Relaxed structures: PdTa2S3Se3

Sheets with different numbers of layers were taken from layered PdTa2S3Se3, stacked as in the bulk. Each sheet stands free in vacuum, and its atoms and in-plane lattice relaxed.

PdTa2S3Se3 (Cm), relaxed in PBE+D3(BJ) (GPAW):
{"group": "Cm", "cell": {"a": 11.933, "b": 3.29, "c": 10.169, "beta": 115.54}, "sites": [["Pd", "2a", 0.4984, 0.5, 0.9986], ["S", "2a", 0.0083, 0, 0.2352], ["S", "2a", 0.2805, 0.5, 0.8731], ["S", "2a", 0.4903, 0.5, 0.7633], ["Se", "2a", 0.15, 0.5, 0.5401], ["Se", "2a", 0.2269, 0, 0.1217], ["Se", "2a", 0.3471, 0, 0.464], ["Ta", "2a", 0.1768, 0.5, 0.2865], ["Ta", "2a", 0.3215, 0, 0.7175]]}

A sheet of PdTa2S3Se3 (Cm), 1 layer, relaxed in PBE+D3(BJ) (GPAW):
9
Lattice="9.4147 -0.0087 0 -0.5731 3.2434 0 0 0 16.786" pbc="T T F"
Se 1.415 0.25 6.458
Se 4.49 0.793 7.079
S 6.87 2.886 7.212
Ta 2.398 2.096 8.016
Pd 8.828 3.232 8.457
Ta 6.47 1.143 8.94
S 1.948 0.344 9.706
Se 4.382 2.447 9.894
S 7.407 2.981 10.321

A sheet of PdTa2S3Se3 (Cm), 2 layers, relaxed in PBE+D3(BJ) (GPAW):
18
Lattice="9.4312 -0.0048 0 -0.5728 3.2415 0 0 0 22.6756" pbc="T T F"
Se 1.395 0.247 6.455
Se 4.472 0.79 7.054
S 6.886 2.888 7.176
Ta 2.384 2.093 8.007
Pd 8.826 3.231 8.455
Ta 6.465 1.142 8.894
S 1.936 0.342 9.696
Se 4.384 2.446 9.849
S 7.374 2.974 10.289
Se 0.189 1.705 12.388
Se 3.223 2.241 13.012
S 6.203 1.096 13.102
Ta 1.716 0.303 13.955
Pd 8.159 1.442 14.355
Ta 5.228 2.595 14.83
S 0.673 1.79 15.638
Se 3.717 0.657 15.801
S 6.734 1.19 16.213
